Cubic Nb2WMo from first principles

Nb2WMo was derived from Ti2WMo (Fm-3m; itself made from Ta2WMo by substitution) by replacing Ti by Nb.

PBEsol: plane-wave DFT (VASP), gave the structure
PET-OMAD-S: machine-learned potential, relaxed for itself

Computing times, on virtual CPUs of a shared Intel Xeon server
Method | k-points | One run
PBEsol (VASP) | 11×11×11 | not given
MS2 (GPAW) | 11×11×11 | 3.4 min on 2 CPUs
PET-OMAD-S | n/a | under 1 s on 1 CPU
One run is the wall time to compute the 4-atom cell from scratch, at fixed geometry with those k-points, plus any analysis of its bands, orbitals and charges, which differs between methods.

The thermal expansion is from quasi-harmonic theory to first order, for the perfect crystal. Against 85 measured crystals, PBEsol's mean coefficient was typically 8% off in insulators and 12% in metals, mostly too low, and one time in ten a quarter off or more. The phonons were computed in supercells, with k-meshes of their own and a smearing of 0.3 eV. The learned potential's expansion is only a rough guide: typically 10% off PBEsol's, and at times a third or more. A metal's electrons add a small part, which the learned potential leaves out. The heat capacity is that of harmonic phonons and any free electrons at the static lattice, with the work of expansion. Against 97 measured crystals, PBEsol's heat capacity was typically 1.5% off, and one time in ten 5% or more.

The crystal is cubic (Fm-3m). Its primitive cell in POSCAR format:
Nb2WMo
1.0
0 3.1994 3.1994
3.1994 0 3.1994
3.1994 3.1994 0
Nb Mo W
2 1 1
Direct
0.25 0.25 0.25
0.75 0.75 0.75
0.5 0.5 0.5
0 0 0

Property | Method and value
Formation energy (eV/atom) | PBEsol gives −0.090, PET-OMAD-S gives −0.063
Volume per atom (Å³) | PBEsol gives 16.37, PET-OMAD-S gives 16.43
Mean linear thermal expansion coefficient at 300 K (10⁻⁶/K) | PBEsol gives 5.42, PET-OMAD-S gives 6.23
Heat capacity at constant pressure at 300 K (J/(K·mol of atoms)) | PBEsol gives 23.9, PET-OMAD-S gives 23.7

It has no band gap in PBEsol, and the states at the Fermi level are mainly Nb d, Mo d and W d.

At 0 K, PBEsol finds no imaginary vibration at the zone centre.